Relaxed structures: Cu3Au

One point defect at a time was put into Cu3Au: Au vacancy; Cu-on-Au antisite; Au-on-Cu antisite. The perfect cell has 32 atoms. Its lattice was held, and the atoms relaxed.

A neutral Au vacancy in Cu3Au (Pm-3m), 32-atom cell, relaxed in PBE (GPAW):
{"group": "Pm-3m", "cell": {"a": 7.591}, "sites": [["Au", "1b", 0.5, 0.5, 0.5], ["Au", "3c", 0, 0.5, 0.5], ["Au", "3d", 0, 0, 0.5], ["Cu", "12i", 0, 0.2431, 0.2431], ["Cu", "12j", 0.249, 0.249, 0.5]]}

A neutral Cu-on-Au antisite in Cu3Au (Pm-3m), 32-atom cell, relaxed in r2SCAN (VASP):
{"group": "Pm-3m", "cell": {"a": 7.474}, "sites": [["Au", "1b", 0.5, 0.5, 0.5], ["Au", "3c", 0, 0.5, 0.5], ["Au", "3d", 0, 0, 0.5], ["Cu", "1a", 0, 0, 0], ["Cu", "12i", 0, 0.2443, 0.2443], ["Cu", "12j", 0.2495, 0.2495, 0.5]]}

A neutral Cu-on-Au antisite in Cu3Au (Pm-3m), 32-atom cell, relaxed in PBE (GPAW):
{"group": "Pm-3m", "cell": {"a": 7.591}, "sites": [["Au", "1b", 0.5, 0.5, 0.5], ["Au", "3c", 0, 0.5, 0.5], ["Au", "3d", 0, 0, 0.5], ["Cu", "1a", 0, 0, 0], ["Cu", "12i", 0, 0.2446, 0.2446], ["Cu", "12j", 0.2494, 0.2494, 0.5]]}

A neutral Au-on-Cu antisite in Cu3Au (Pm-3m), 32-atom cell, relaxed in PBE (GPAW):
{"group": "P4/mmm", "cell": {"a": 7.591, "c": 7.591}, "sites": [["Au", "1a", 0, 0, 0], ["Au", "4j", 0.2576, 0.2576, 0], ["Au", "4k", 0.2491, 0.2491, 0.5], ["Cu", "1b", 0, 0, 0.5], ["Cu", "1c", 0.5, 0.5, 0], ["Cu", "1d", 0.5, 0.5, 0.5], ["Cu", "2e", 0, 0.5, 0.5], ["Cu", "2f", 0, 0.5, 0], ["Cu", "8s", 0, 0.2565, 0.2515], ["Cu", "8t", 0.2503, 0.5, 0.2534]]}
